Relaxed structures: Cu2ZnSnS4

In Cu2ZnSnS4, one Zn atom in 4 was replaced by Fe, Ni or Ge. All runs used one cell of 32 atoms, in which the atoms and the lattice relaxed.

Cu2ZnSnS4 (I-4), relaxed in r2SCAN+rVV10:
{"group": "I-4", "cell": {"a": 5.392, "c": 10.772}, "sites": [["Cu", "2a", 0, 0, 0], ["Cu", "2c", 0, 0.5, 0.25], ["S", "8g", 0.2351, 0.2582, 0.1207], ["Sn", "2d", 0, 0.5, 0.75], ["Zn", "2b", 0, 0, 0.5]]}

Cu2ZnSnS4 (I-4), relaxed in HISS:
{"group": "I-4", "cell": {"a": 5.432, "c": 10.818}, "sites": [["Cu", "2a", 0, 0, 0], ["Cu", "2c", 0, 0.5, 0.25], ["S", "8g", 0.2446, 0.2542, 0.1224], ["Sn", "2d", 0, 0.5, 0.75], ["Zn", "2b", 0, 0, 0.5]]}

Fe substituting for Zn in Cu2ZnSnS4 (I-4), 1 in 4, spin-polarized, relaxed in r2SCAN:
{"group": "I-4", "cell": {"a": 7.645, "c": 21.686}, "sites": [["Cu", "4e", 0, 0, 0.2494], ["Cu", "4f", 0, 0.5, 0.0007], ["Cu", "8g", 0.2486, 0.7508, 0.125], ["Fe", "2a", 0, 0, 0], ["S", "8g", 0.0099, 0.2472, 0.8107], ["S", "8g", 0.0108, 0.7494, 0.0601], ["S", "8g", 0.0115, 0.7467, 0.5603], ["S", "8g", 0.013, 0.2462, 0.3101], ["Sn", "8g", 0.2479, 0.7503, 0.375], ["Zn", "2b", 0, 0, 0.5], ["Zn", "2c", 0, 0.5, 0.25], ["Zn", "2d", 0, 0.5, 0.75]]}

Fe substituting for Zn in Cu2ZnSnS4 (I-4), 1 in 4, spin-polarized, relaxed in PBEsol:
{"group": "I-4", "cell": {"a": 7.59, "c": 21.469}, "sites": [["Cu", "4e", 0, 0, 0.2499], ["Cu", "4f", 0, 0.5, 0.0009], ["Cu", "8g", 0.2474, 0.7519, 0.1245], ["Fe", "2a", 0, 0, 0], ["S", "8g", 0.0125, 0.2455, 0.8102], ["S", "8g", 0.0142, 0.7455, 0.5599], ["S", "8g", 0.015, 0.7521, 0.0579], ["S", "8g", 0.0171, 0.2455, 0.3101], ["Sn", "8g", 0.2475, 0.7482, 0.3755], ["Zn", "2b", 0, 0, 0.5], ["Zn", "2c", 0, 0.5, 0.25], ["Zn", "2d", 0, 0.5, 0.75]]}

Fe substituting for Zn in Cu2ZnSnS4 (I-4), 1 in 4, spin-polarized, relaxed in r2SCAN+rVV10:
{"group": "I-4", "cell": {"a": 7.612, "c": 21.601}, "sites": [["Cu", "4e", 0, 0, 0.2494], ["Cu", "4f", 0, 0.5, 0.0007], ["Cu", "8g", 0.2486, 0.7509, 0.1249], ["Fe", "2a", 0, 0, 0], ["S", "8g", 0.0104, 0.2471, 0.8106], ["S", "8g", 0.0114, 0.7493, 0.06], ["S", "8g", 0.0121, 0.7466, 0.5602], ["S", "8g", 0.0136, 0.246, 0.31], ["Sn", "8g", 0.2477, 0.7503, 0.375], ["Zn", "2b", 0, 0, 0.5], ["Zn", "2c", 0, 0.5, 0.25], ["Zn", "2d", 0, 0.5, 0.75]]}

Fe substituting for Zn in Cu2ZnSnS4 (I-4), 1 in 4, spin-polarized, relaxed in HSE06:
{"group": "I-4", "cell": {"a": 7.707, "c": 21.821}, "sites": [["Cu", "4e", 0, 0, 0.2493], ["Cu", "4f", 0, 0.5, 0.0001], ["Cu", "8g", 0.2498, 0.7502, 0.1252], ["Fe", "2a", 0, 0, 0], ["S", "8g", 0.0058, 0.7484, 0.0617], ["S", "8g", 0.0059, 0.2489, 0.8112], ["S", "8g", 0.0071, 0.7484, 0.561], ["S", "8g", 0.0077, 0.2475, 0.3106], ["Sn", "8g", 0.2483, 0.7511, 0.3747], ["Zn", "2b", 0, 0, 0.5], ["Zn", "2c", 0, 0.5, 0.25], ["Zn", "2d", 0, 0.5, 0.75]]}

Fe substituting for Zn in Cu2ZnSnS4 (I-4), 1 in 4, spin-polarized, relaxed in HISS:
{"group": "I-4", "cell": {"a": 7.679, "c": 21.723}, "sites": [["Cu", "4e", 0, 0, 0.249], ["Cu", "4f", 0, 0.5, 0.5001], ["Cu", "8g", 0.2496, 0.75, 0.6254], ["Fe", "2a", 0, 0, 0], ["S", "8g", 0.004, 0.7478, 0.0624], ["S", "8g", 0.0041, 0.2502, 0.8114], ["S", "8g", 0.0052, 0.7496, 0.5612], ["S", "8g", 0.0059, 0.2483, 0.3105], ["Sn", "8g", 0.2481, 0.7513, 0.3745], ["Zn", "2b", 0, 0, 0.5], ["Zn", "2c", 0, 0.5, 0.25], ["Zn", "2d", 0, 0.5, 0.75]]}

Ni substituting for Zn in Cu2ZnSnS4 (I-4), 1 in 4, spin-polarized, relaxed in r2SCAN:
{"group": "I-4", "cell": {"a": 7.647, "c": 21.483}, "sites": [["Cu", "4e", 0, 0, 0.2507], ["Cu", "4f", 0, 0.5, 0.0017], ["Cu", "8g", 0.2454, 0.7507, 0.1239], ["Ni", "2a", 0, 0, 0], ["S", "8g", 0.0102, 0.2459, 0.8106], ["S", "8g", 0.0109, 0.7464, 0.5605], ["S", "8g", 0.012, 0.2476, 0.3111], ["S", "8g", 0.013, 0.7532, 0.0571], ["Sn", "8g", 0.2457, 0.2503, 0.1235], ["Zn", "2b", 0, 0, 0.5], ["Zn", "2c", 0, 0.5, 0.25], ["Zn", "2d", 0, 0.5, 0.75]]}

Ni substituting for Zn in Cu2ZnSnS4 (I-4), 1 in 4, spin-polarized, relaxed in PBEsol (doubtful):
{"group": "I-4", "cell": {"a": 7.551, "c": 21.482}, "sites": [["Cu", "4e", 0, 0, 0.2505], ["Cu", "4f", 0, 0.5, 0.0028], ["Cu", "8g", 0.2457, 0.7514, 0.1235], ["Ni", "2a", 0, 0, 0], ["S", "8g", 0.0131, 0.7444, 0.5599], ["S", "8g", 0.0132, 0.2447, 0.8105], ["S", "8g", 0.0165, 0.2459, 0.3108], ["S", "8g", 0.0179, 0.7572, 0.0556], ["Sn", "8g", 0.2432, 0.2512, 0.1233], ["Zn", "2b", 0, 0, 0.5], ["Zn", "2c", 0, 0.5, 0.25], ["Zn", "2d", 0, 0.5, 0.75]]}

Ni substituting for Zn in Cu2ZnSnS4 (I-4), 1 in 4, spin-polarized, relaxed in r2SCAN+rVV10:
{"group": "I-4", "cell": {"a": 7.615, "c": 21.39}, "sites": [["Cu", "4e", 0, 0, 0.2507], ["Cu", "4f", 0, 0.5, 0.0016], ["Cu", "8g", 0.2454, 0.7508, 0.124], ["Ni", "2a", 0, 0, 0], ["S", "8g", 0.0106, 0.2458, 0.8105], ["S", "8g", 0.0114, 0.7463, 0.5604], ["S", "8g", 0.0125, 0.2475, 0.3111], ["S", "8g", 0.0138, 0.7532, 0.0569], ["Sn", "8g", 0.2454, 0.2503, 0.1235], ["Zn", "2b", 0, 0, 0.5], ["Zn", "2c", 0, 0.5, 0.25], ["Zn", "2d", 0, 0.5, 0.75]]}

Ni substituting for Zn in Cu2ZnSnS4 (I-4), 1 in 4, spin-polarized, relaxed in HSE06:
{"group": "I-4", "cell": {"a": 7.698, "c": 21.676}, "sites": [["Cu", "4e", 0, 0, 0.2505], ["Cu", "4f", 0, 0.5, 0.0014], ["Cu", "8g", 0.2463, 0.7502, 0.1243], ["Ni", "2a", 0, 0, 0], ["S", "8g", 0.0064, 0.2476, 0.8113], ["S", "8g", 0.0071, 0.2489, 0.3115], ["S", "8g", 0.0071, 0.748, 0.561], ["S", "8g", 0.0077, 0.7519, 0.0586], ["Sn", "8g", 0.2475, 0.25, 0.124], ["Zn", "2b", 0, 0, 0.5], ["Zn", "2c", 0, 0.5, 0.25], ["Zn", "2d", 0, 0.5, 0.75]]}

Ge substituting for Zn in Cu2ZnSnS4 (I-4), 1 in 4, relaxed in r2SCAN:
{"group": "I-4", "cell": {"a": 7.692, "c": 21.922}, "sites": [["Cu", "4e", 0, 0, 0.2458], ["Cu", "4f", 0, 0.5, 0.5011], ["Cu", "8g", 0.2442, 0.7521, 0.6267], ["Ge", "2a", 0, 0, 0], ["S", "8g", 0.0091, 0.2501, 0.8115], ["S", "8g", 0.0097, 0.7477, 0.5606], ["S", "8g", 0.0104, 0.7267, 0.0677], ["S", "8g", 0.0136, 0.2414, 0.3069], ["Sn", "8g", 0.2429, 0.7541, 0.3724], ["Zn", "2b", 0, 0, 0.5], ["Zn", "2c", 0, 0.5, 0.25], ["Zn", "2d", 0, 0.5, 0.75]]}

Ge substituting for Zn in Cu2ZnSnS4 (I-4), 1 in 4, relaxed in PBEsol:
{"group": "I-4", "cell": {"a": 7.637, "c": 21.768}, "sites": [["Cu", "4e", 0, 0, 0.2459], ["Cu", "4f", 0, 0.5, 0.5012], ["Cu", "8g", 0.2437, 0.7523, 0.6266], ["Ge", "2a", 0, 0, 0], ["S", "8g", 0.0124, 0.2488, 0.8111], ["S", "8g", 0.0125, 0.7465, 0.5601], ["S", "8g", 0.0133, 0.7256, 0.0671], ["S", "8g", 0.0164, 0.2405, 0.3066], ["Sn", "8g", 0.2433, 0.754, 0.3725], ["Zn", "2b", 0, 0, 0.5], ["Zn", "2c", 0, 0.5, 0.25], ["Zn", "2d", 0, 0.5, 0.75]]}

Ge substituting for Zn in Cu2ZnSnS4 (I-4), 1 in 4, relaxed in r2SCAN+rVV10:
{"group": "I-4", "cell": {"a": 7.658, "c": 21.84}, "sites": [["Cu", "4e", 0, 0, 0.2455], ["Cu", "4f", 0, 0.5, 0.5012], ["Cu", "8g", 0.2438, 0.7522, 0.6266], ["Ge", "2a", 0, 0, 0], ["S", "8g", 0.0096, 0.2502, 0.8115], ["S", "8g", 0.0101, 0.7476, 0.5604], ["S", "8g", 0.0109, 0.7265, 0.0676], ["S", "8g", 0.0143, 0.2411, 0.3068], ["Sn", "8g", 0.2426, 0.7543, 0.3724], ["Zn", "2b", 0, 0, 0.5], ["Zn", "2c", 0, 0.5, 0.25], ["Zn", "2d", 0, 0.5, 0.75]]}

Ge substituting for Zn in Cu2ZnSnS4 (I-4), 1 in 4, relaxed in HSE06:
{"group": "I-4", "cell": {"a": 7.745, "c": 22.061}, "sites": [["Cu", "4e", 0, 0, 0.2455], ["Cu", "4f", 0, 0.5, 0.5014], ["Cu", "8g", 0.2448, 0.7516, 0.6267], ["Ge", "2a", 0, 0, 0], ["S", "8g", 0.0038, 0.2519, 0.8121], ["S", "8g", 0.0053, 0.7497, 0.5614], ["S", "8g", 0.0054, 0.7288, 0.068], ["S", "8g", 0.0097, 0.2428, 0.3074], ["Sn", "8g", 0.2419, 0.7541, 0.3724], ["Zn", "2b", 0, 0, 0.5], ["Zn", "2c", 0, 0.5, 0.25], ["Zn", "2d", 0, 0.5, 0.75]]}

Ge substituting for Zn in Cu2ZnSnS4 (I-4), 1 in 4, relaxed in HISS:
{"group": "I-4", "cell": {"a": 7.712, "c": 21.956}, "sites": [["Cu", "4e", 0, 0, 0.2453], ["Cu", "4f", 0, 0.5, 0.5018], ["Cu", "8g", 0.245, 0.7513, 0.6268], ["Ge", "2a", 0, 0, 0], ["S", "8g", 0.0018, 0.253, 0.8122], ["S", "8g", 0.0034, 0.7511, 0.5617], ["S", "8g", 0.0038, 0.7292, 0.0682], ["S", "8g", 0.0082, 0.2437, 0.3075], ["Sn", "8g", 0.2416, 0.7542, 0.3723], ["Zn", "2b", 0, 0, 0.5], ["Zn", "2c", 0, 0.5, 0.25], ["Zn", "2d", 0, 0.5, 0.75]]}
